Crystal record: PrCrO3 (Pnma)

The starting structure is Materials Project mp-1105822.

VASP relaxed the atoms and the lattice in PBE+U, with PBE PAW potentials (O, Cr_pv, Pr_3), a 520 eV cutoff, Gaussian smearing of 0.05 eV, U = 3.7 eV on Cr d and 4×3×4 k-points along the computed cell's own vectors. r2SCAN was run once at that geometry, with no U, from the same starting spins. Its potential for Cr has the 3p shell in the core. The spins are collinear and spin–orbit coupling is left out, so no moment has an orbital part. An atom's moment is the part within a sphere round it, so the atoms' moments needn't add up to the cell's. In a test, such moments on V to Ni lay typically 0.2 to 0.4 μB from measured ordered moments. In a test, a search of spin orders like the one below ended with antiparallel spins for three in four known antiferromagnets, and with parallel ones for seven in eight ferromagnets.

Computing times, on virtual CPUs of a shared server
Method | k-points | Work | Runs | Total CPU time
PBE+U (VASP) | 4×3×4 | 1 cell of 20 atoms, relaxed | 6 | 85 min
r2SCAN (VASP) | 4×3×4 | 1 cell of 20 atoms, fixed geometry | 1 | 27 min
A total includes any relaxation, mostly from another method's geometry, and further runs for band edges, spin states, other properties or references, whose cells and meshes can differ.

The 4f electrons of Pr are frozen in the core, as in Pr³⁺, so no computed moment includes theirs. By Hund's rules the free ion has 3.2 μB, from spin and orbit together, and a crystal's field can lower that. The PBE+U formation energy is against the pure elements, each relaxed by the same method but with no U on Cr. It includes the fitted corrections of Wang et al. (2021) that the Materials Project uses: −0.687 eV for each O and −1.999 eV for each Cr. In a test on known compounds, such values lay typically 0.05 eV per atom from measured enthalpies, and over 0.18 in one case of ten. It doesn't show whether the crystal is stable against other compounds.

The crystal is orthorhombic (Pnma). Its 20-atom cell in POSCAR format:
PrCrO3
1.0
5.6186 0 0
0 7.8407 0
0 0 5.5093
O Cr Pr
12 4 4
Direct
0.9786 0.25 0.4159
0.4786 0.25 0.0841
0.0214 0.75 0.5841
0.5214 0.75 0.9159
0.7897 0.0451 0.7906
0.2897 0.4549 0.7094
0.2103 0.5451 0.2094
0.7103 0.9549 0.2906
0.2103 0.9549 0.2094
0.7103 0.5451 0.2906
0.7897 0.4549 0.7906
0.2897 0.0451 0.7094
0.5 0 0
0 0.5 0.5
0.5 0.5 0
0 0 0.5
0.5472 0.25 0.5114
0.0472 0.25 0.9886
0.4528 0.75 0.4886
0.9528 0.75 0.0114

Spin moments in μB, without the 4f electrons of Pr, in the same order of atoms:
PBE+U: 0.00 0.00 0.00 0.00 0.00 0.00 0.00 0.00 0.00 0.00 0.00 0.00 2.88 2.88 −2.88 −2.88 0.00 0.00 0.00 0.00
r2SCAN: 0.00 0.00 0.00 0.00 0.00 0.00 0.00 0.00 0.00 0.00 0.00 0.00 2.79 2.79 −2.79 −2.79 0.00 0.00 0.00 0.00

Net spin moment of the 20-atom cell, without the 4f electrons of Pr: PBE+U gives 0.00 μB, r2SCAN gives 0.00 μB
Formation energy: PBE+U gives −3.131 eV/atom
Volume: PBE+U gives 12.14 Å³ per atom

In PBE+U the state given has antiparallel spins that cancel, and a gap at the computed k-points. Its spins started with sizes of 4 μB on Cr. The crystal was first relaxed from a start with parallel spins, and two other patterns of signs were then tried at that geometry. The lower lay 28 meV per atom of Cr below the first state, so it was relaxed in its turn and is the one given. The first had parallel spins, with a net moment of 12.00 μB for this cell. An order that wasn't tried may lie lower. The relaxation kept the symmetry of the atoms and their starting spins. Any distortions of under 0.02 Å were then averaged out.

The measured ordered moment of Cr is 2.34 μB at 10 K (Bull et al., 2023; it includes the orbital moment). The measured magnetic order is antiferromagnetic at 4 K (quoted by Bull et al., 2023).